Relaxed structures: Nb4AsP3

The amount of O in Nb4AsP3 was varied, by putting it in place of one P atom (site 2 of 2) in cells of 32 and 16 atoms. In each cell the atoms and the lattice relaxed.

O substituting for P (site 2 of 2) in Nb4AsP3 (C2), 8.33% O, relaxed in r2SCAN (VASP):
32
Lattice="2.3763 -5.7439 -4.7371 -2.3763 -5.7439 4.7371 -9.4671 0 0.019" pbc="T T T"
Nb -4.741 -5.745 -4.648
Nb -7.026 -5.748 -2.361
Nb -2.431 -5.748 -2.353
O -4.729 -4.87 -2.357
P 0.005 -4.816 -2.366
Nb -8.263 -8.576 -1.194
Nb -3.532 -8.597 -1.203
P -1.194 -7.641 -1.182
Nb -5.869 -2.894 -1.215
Nb -1.143 -2.835 -1.206
P -8.228 -1.908 -1.153
P -3.541 -1.941 -1.174
P -5.908 -7.675 -1.144
Nb -4.717 -5.745 -0.065
As -4.741 -10.531 0.011
As -0.013 -10.502 -0.008
Nb -9.461 -5.771 0.022
As -7.093 -4.787 0.013
As -2.354 -4.758 0.012
Nb -2.373 -0.027 0.002
Nb -5.965 -8.638 1.239
Nb -1.224 -8.579 1.211
P -8.293 -7.685 1.197
P -3.606 -7.652 1.177
Nb -8.302 -2.853 1.227
Nb -3.571 -2.832 1.217
P -5.926 -1.931 1.168
P -1.173 -1.897 1.187
P -4.743 -4.81 2.35
Nb -7.105 -5.785 2.38
Nb -2.372 -5.775 2.371
P -9.467 -4.81 2.411

O substituting for P (site 2 of 2) in Nb4AsP3 (C2), 8.33% O, relaxed in PBEsol (VASP):
32
Lattice="2.363 -5.6694 -4.7104 -2.363 -5.6694 4.7104 -9.414 0 0.0189" pbc="T T T"
Nb -4.715 -5.666 -4.615
P 0.005 -4.76 -2.353
Nb -6.98 -5.668 -2.347
Nb -2.425 -5.668 -2.339
O -4.702 -4.802 -2.343
Nb -8.219 -8.46 -1.189
Nb -3.51 -8.483 -1.201
P -1.187 -7.542 -1.173
Nb -5.827 -2.86 -1.215
Nb -1.132 -2.795 -1.2
P -3.516 -1.917 -1.165
P -5.877 -7.583 -1.131
P -8.177 -1.888 -1.144
Nb -4.69 -5.666 -0.072
As -4.714 -10.395 0.008
As -0.017 -10.367 -0.011
Nb -9.406 -5.692 0.025
As -7.054 -4.726 0.015
As -2.336 -4.698 0.016
Nb -2.361 -0.023 -0.001
Nb -5.941 -8.529 1.239
Nb -1.221 -8.465 1.205
P -8.252 -7.586 1.188
P -3.59 -7.558 1.168
Nb -8.257 -2.813 1.225
Nb -3.549 -2.791 1.213
P -5.891 -1.914 1.155
P -1.166 -1.873 1.178
P -4.716 -4.752 2.332
Nb -7.065 -5.708 2.367
Nb -2.358 -5.7 2.358
P -9.415 -4.752 2.402

O substituting for P (site 2 of 2) in Nb4AsP3 (C2), 16.7% O, relaxed in r2SCAN (VASP):
16
Lattice="-2.3403 -5.7329 -0.0009 -4.6934 0.0046 -4.6955 4.715 -0.015 -4.7171" pbc="T T T"
P -1.164 -1.91 -8.227
O 0.149 -4.889 -7.196
Nb 0.057 -0.027 -7.071
Nb -1.148 -2.811 -5.905
P 1.196 -1.939 -5.886
P -3.503 -1.875 -5.835
As -2.308 -4.769 -4.728
As 2.369 -4.753 -4.71
Nb 2.377 -0.025 -4.747
Nb -2.336 -0.002 -4.615
Nb -3.577 -2.924 -3.471
Nb 1.155 -2.834 -3.491
P -1.207 -1.945 -3.537
P 0.014 -4.83 -2.352
Nb -0.083 -0.008 -2.356
Nb -1.146 -2.84 -1.194

O substituting for P (site 2 of 2) in Nb4AsP3 (C2), 16.7% O, relaxed in PBEsol (VASP):
16
Lattice="-2.3295 -5.6605 -0.0003 -4.6693 0.0039 -4.669 4.6812 -0.0094 -4.6809" pbc="T T T"
P -1.167 -1.863 -8.184
O 0.081 -4.821 -7.091
Nb 0.076 -0.011 -7.02
Nb -1.129 -2.799 -5.889
P -3.477 -1.859 -5.799
P 1.186 -1.916 -5.838
Nb 0.023 -5.664 -4.742
As -2.313 -4.706 -4.685
As 2.35 -4.686 -4.676
Nb -2.331 -0.004 -4.585
Nb 1.146 -2.791 -3.464
P -1.204 -1.931 -3.526
Nb -3.568 -2.874 -3.444
P 0.011 -4.776 -2.336
Nb -0.083 -0.011 -2.337
Nb -1.132 -2.802 -1.193
